Trigonal Hf2PdNi3Al2 from first principles

The starting structure is a calculated one from the Open Quantum Materials Database.

Method
Structure relaxed by r2SCAN in the program VASP. Relaxed separately: the machine-learned potential MACE-MPA-0.

Computing times, on virtual CPUs of a shared Intel Xeon server
Method | k-points | One run
r2SCAN (VASP) | 11×11×5 | not given
r2SCAN (GPAW) | 11×11×5 | 4.8 min on 8 CPUs
MACE-MPA-0 | n/a | under 1 s on 1 CPU
PBEsol+DMFT (w2dynamics) | 10×10×4 | not given
One run is the wall time to compute the 8-atom cell from scratch, at fixed geometry with those k-points, plus any analysis of its bands, orbitals and charges, which differs between methods. DMFT's k-points and times are for primitive cells, which can have fewer atoms, and one run covers its bands and all the iterations of its loop.

The properties listed below are for a state with no moment on Ni. The density of states is a broadened average over interpolated bands, and can be 20% or more from the value at the Fermi level itself. The k-mesh alone can make changes of about 3% in the density of states, so its trend here is hardly resolved.

Structure
The crystal is trigonal (P3m1). Its primitive cell in fractional coordinates:
a, b, c = 4.097, 4.097, 8.155 Å; α, β, γ = 90°, 90°, 120°
Al 0.6667 0.3333 0.2437
Al 0.6667 0.3333 0.7219
Ni 0 0 0.3239
Ni 0 0 0.6484
Ni 0.3333 0.6667 0.1614
Pd 0.3333 0.6667 0.8286
Hf 0 0 0.0008
Hf 0.3333 0.6667 0.4824

Stability
At 0 K, MACE-MPA-0 finds no imaginary vibration in a supercell of 32 atoms.

Properties
Property | Method and value
Formation energy (eV/atom) | r2SCAN gives −0.702, MACE-MPA-0 gives −0.679
Volume per atom (Å³) | r2SCAN gives 14.82, MACE-MPA-0 gives 15.14
Bulk modulus (GPa) | MACE-MPA-0 gives 158
Density of states at E_F (states/eV per atom) | r2SCAN gives 0.56

It has no band gap in r2SCAN. Dynamical mean-field theory (PBEsol+DMFT in w2dynamics; U = 8.5 eV and J = 0.93 eV on Ni d) describes the paramagnet at 600 K. Such results depend on U and J. The paramagnet is a Fermi liquid. It has a mass enhancement of 1.1 and no large unscreened d moment.